Computed properties of ScRuGe2 (Fm-3m)

This crystal was modelled from ScRuGa2 (Fm-3m) by replacing Ga by Ge.

We optimised the atoms and lattice with plane-wave r2SCAN in our DFT code, keeping the symmetry. For comparison we relaxed it with PBE (VASP), the machine-learned potential SevenNet-0 and PBEsol (GPAW).

Computing times, on virtual CPUs of a shared Intel Xeon (Granite Rapids) server
Method | k-points | One run
r2SCAN (our DFT code) | 11×11×11 | 39 s on 1 CPU
r2SCAN (GPAW) | 11×11×11 | not given
PBE (VASP) | 11×11×11 | not given
PBEsol (GPAW) | 11×11×11 | not given
r2SCAN+SOC (our DFT code) | 11×11×11 | 2.2 min on 2 CPUs
SevenNet-0 | n/a | under 1 s on 1 CPU
One run is the wall time to compute the 4-atom cell from scratch, at fixed geometry with those k-points, plus any analysis of its bands, orbitals and charges, which differs between methods.

A machine-learned potential finds that this structure, once disturbed, distorts and gains at least 101 meV per atom. The density of states is a broadened average over interpolated bands, and can be 20% or more from the value at the Fermi level itself. The Fermi velocity is from interpolated bands, which at times puts it 10 to 20% too low.

The crystal is cubic (Fm-3m). Its primitive cell in fractional coordinates:
a, b, c = 4.471, 4.471, 4.471 Å; α, β, γ = 60°, 60°, 60°
Sc 0 0 0
Ge 0.25 0.25 0.25
Ge 0.75 0.75 0.75
Ru 0.5 0.5 0.5

Property | r2SCAN | PBE | SevenNet-0 | PBEsol
Formation energy (eV/atom) | −0.387 | −0.392 | −0.530 | −0.470
Volume per atom (Å³) | 15.80 | 16.12 | 15.81 | 15.46
Density of states at E_F (states/eV per atom) | 0.50 | 0.58 | n/a | 0.55
Highest phonon at Γ (cm⁻¹) | n/a | 228 | 195 | n/a
Mean Fermi velocity (10⁵ m/s) | 4.6 | 4.1 | n/a | 4.2

It has no band gap in r2SCAN, and the states at the Fermi level are mainly Ru d and Sc d.

At 0 K, PBE finds no imaginary vibration at the zone centre, though SevenNet-0 finds it unstable against strain.